Computed properties of Ti3GeC (Cmcm)

The starting structure is a calculated one from the Alexandria database (agm002140629).

Method
Our DFT code relaxed the cell in r2SCAN, with our DFT code's soft PAW datasets, plane waves to 500 eV, Gaussian smearing of 0.1 eV. That geometry also served for the hybrid HSE06 (our DFT code). A copy was also relaxed with PBEsol (our DFT code) and the machine-learned potential SevenNet-l3i5.

Computing times, on virtual CPUs of a shared AMD EPYC server
Method | k-points | One run
r2SCAN (our DFT code) | 11×11×4 | 94 s on 1 CPU
r2SCAN (VASP) | 11×11×4 | not given
PBEsol (our DFT code) | 11×11×4 | 52 s on 1 CPU
r2SCAN+SOC (our DFT code) | 11×11×4 | 1.9 min on 2 CPUs
HSE06 (our DFT code) | 10×10×4 | 60 s on 8 CPUs
HSEsol (our DFT code) | 10×10×4 | 69 s on 8 CPUs
SevenNet-l3i5 | n/a | under 1 s on 1 CPU
One run is the wall time to compute the 10-atom cell from scratch, at fixed geometry with those k-points, plus any analysis of its bands, orbitals and charges, which differs between methods.

The formation energy's elemental references include diamond-cubic C. HSE06 tends to make a metal's bands too wide and its moments too large, so a GGA is often nearer to measurement. The density of states is a broadened average over interpolated bands, and can be 20% or more from the value at the Fermi level itself.

Structure
Orthorhombic, Cmcm (No. 63), with a = 3.191 Å, b = 10.511 Å, c = 8.257 Å
C 4a (0, 0, 0)
Ti 4c (0, 0.0468, 3/4), 8f (0, 0.6282, 0.046)
Ge 4c (0, 0.2515, 1/4)

Stability
At 0 K, PBEsol finds no imaginary vibration at the zone centre.

Properties
Property | Method and value
Formation energy (eV/atom) | r2SCAN gives −0.893, PBEsol gives −0.864, SevenNet-l3i5 gives −0.835
Volume per atom (Å³) | r2SCAN gives 13.85, PBEsol gives 13.54, SevenNet-l3i5 gives 13.97
Bulk modulus (GPa) | PBEsol gives 169, SevenNet-l3i5 gives 151
Density of states at E_F (states/eV per atom) | r2SCAN gives 0.59, HSE06 gives 0.47, PBEsol gives 0.61
Shear modulus (GPa) | PBEsol gives 106, SevenNet-l3i5 gives 69
Debye temperature from elasticity (K) | PBEsol gives 604, SevenNet-l3i5 gives 491
Highest phonon at Γ (cm⁻¹) | PBEsol gives 640, SevenNet-l3i5 gives 561

It has no band gap in r2SCAN, and the states at the Fermi level are mainly Ti d. It has none in HSE06 or HSEsol either.